Al6P3SbAs2 (C2)

This crystal was built from Al2PSb (P-4m2; itself made from AlP by substitution) by replacing 66.7% of the Sb by As in an ordered pattern.

How was it computed?
We optimised the atoms and lattice with plane-wave PBE in VASP, keeping the symmetry. We then ran the hybrid PBE0@PBE (GPAW) on the result. For comparison we relaxed it with the machine-learned potential PET-MAD-S 1.6.

Computing times, on virtual CPUs of a shared server
Method | k-points | One run
PBE (VASP) | 5×5×3 | not given
PBE0@PBE (GPAW) | 3×3×2 | 3 min on 2 CPUs
PET-MAD-S 1.6 | n/a | under 1 s on 1 CPU
One run is the wall time to compute the 12-atom cell from scratch, at fixed geometry with those k-points, plus any analysis of its bands, orbitals and charges, which differs between methods.

The PBE0@PBE k-mesh misses a band edge, which was reached by a step of 0.33 eV along the PBE bands. The formation energy's elemental references include orthorhombic P.

Where are the atoms?
The crystal is monoclinic (C2). Its primitive cell in extended XYZ format, in Å:
12
Lattice="4.0244 -4.0244 0 -4.0245 -0.0001 -5.6998 4.0323 4.0323 -5.7052" pbc="T T T"
Al 6.056 -0.108 -7.249
Al 2.018 0.101 -1.538
Al 2.002 0.019 -7.161
Al 0.116 -2.024 -4.156
Al 4.013 -1.994 -4.244
Al -0.093 2.014 -9.867
P 4.012 -0.011 -8.525
P 0.019 0.02 -2.88
P 4.028 0.004 -2.853
As 2.036 -1.981 -5.711
As 1.989 1.996 -5.694
Sb 2.017 -2.017 0

What does the calculation predict?
Property | Method and value
Band gap (eV) | PBE gives 1.01, PBE0@PBE gives 2.29
Formation energy (eV/atom) | PBE gives −0.470, PET-MAD-S 1.6 gives −0.577
Volume per atom (Å³) | PBE gives 23.12, PET-MAD-S 1.6 gives 22.69
Bulk modulus (GPa) | PBE gives 70, PET-MAD-S 1.6 gives 68

In PBE the gap is indirect; the valence edge is mainly As p, P p and Sb p; the conduction edge is mainly Al p and As s.

What is known of its stability?
At 0 K, PBE finds no imaginary vibration at the zone centre. Its PBE energy of mixing from Al2PSb and Al2PAs in the P-4m2 structure is +5 meV/atom.